Computed properties of NaLa2TaS6 (R3)

NaLa2TaS6 was built from NaLa2TaO6 (R3) by replacing O by S.

Method
The geometry is from r2SCAN (our DFT code, 500 eV cutoff) under symmetry constraints. Single-point runs followed with the hybrid HSE06 (our DFT code) and Hartree-Fock+SOC (our DFT code). Values from PBEsol (our DFT code) follow a separate relaxation.

Computing times, on virtual CPUs of a shared AMD EPYC server
Method | k-points | One run
r2SCAN (our DFT code) | 6×6×6 | 87 s on 1 CPU
PBEsol (our DFT code) | 6×6×6 | 60 s on 1 CPU
MN15-L (VASP) | 6×6×6 | not given
r2SCAN+D3(BJ)-ATM (our DFT code) | 6×6×6 | 71 s on 1 CPU
HSE06 (our DFT code) | 3×3×3 | 72 s on 1 CPU
Hartree-Fock+SOC (our DFT code) | 3×3×3 | 5.8 min on 4 CPUs
One run is the wall time to compute the 10-atom cell from scratch, at fixed geometry with those k-points, plus any analysis of its bands, orbitals and charges, which differs between methods.

The formation energy's elemental references include the S8 molecule. Hartree-Fock is exact exchange with no correlation, and so no screening. Hartree-Fock typically makes a semiconductor's gap 5.9 eV too wide.

Structure
data_NaLa2TaS6
_symmetry_space_group_name_H-M 'R3'
_symmetry_Int_Tables_number 146
_cell_length_a 6.99
_cell_length_b 6.99
_cell_length_c 17.686
_cell_angle_alpha 90
_cell_angle_beta 90
_cell_angle_gamma 120
loop_
_atom_site_label
_atom_site_fract_x
_atom_site_fract_y
_atom_site_fract_z
S1 0.0426 0.6392 0.2689
S2 0.0727 0.3479 0.1081
Na1 0 0 0.0048
La1 0 0 0.2201
La2 0 0 0.7232
Ta1 0 0 0.5129

Na has 6 S at 2.71 to 2.88 Å; La has 6 S at 2.82 to 2.98 Å; Ta has 6 S at 2.41 to 2.50 Å.

Stability
At 0 K, r2SCAN finds no imaginary vibration at the zone centre, though the machine-learned potential MACE-MPA-0+D3(BJ) finds a vibration that is very soft or unstable.

Properties
Property | Method and value
Band gap (eV) | r2SCAN gives 2.02, HSE06 gives 2.56, PBEsol gives 1.62, Hartree-Fock+SOC gives 8.64
Formation energy (eV/atom) | r2SCAN gives −1.838, PBEsol gives −1.580
Volume per atom (Å³) | r2SCAN gives 24.95, PBEsol gives 24.06
Mean static permittivity | r2SCAN gives 21.2, PBEsol gives 22.2
Bulk modulus (GPa) | PBEsol gives 36
Harmonic-mean hole mass (m_e) | r2SCAN gives 0.77, PBEsol gives 0.65

In r2SCAN the valence edge is mainly S p.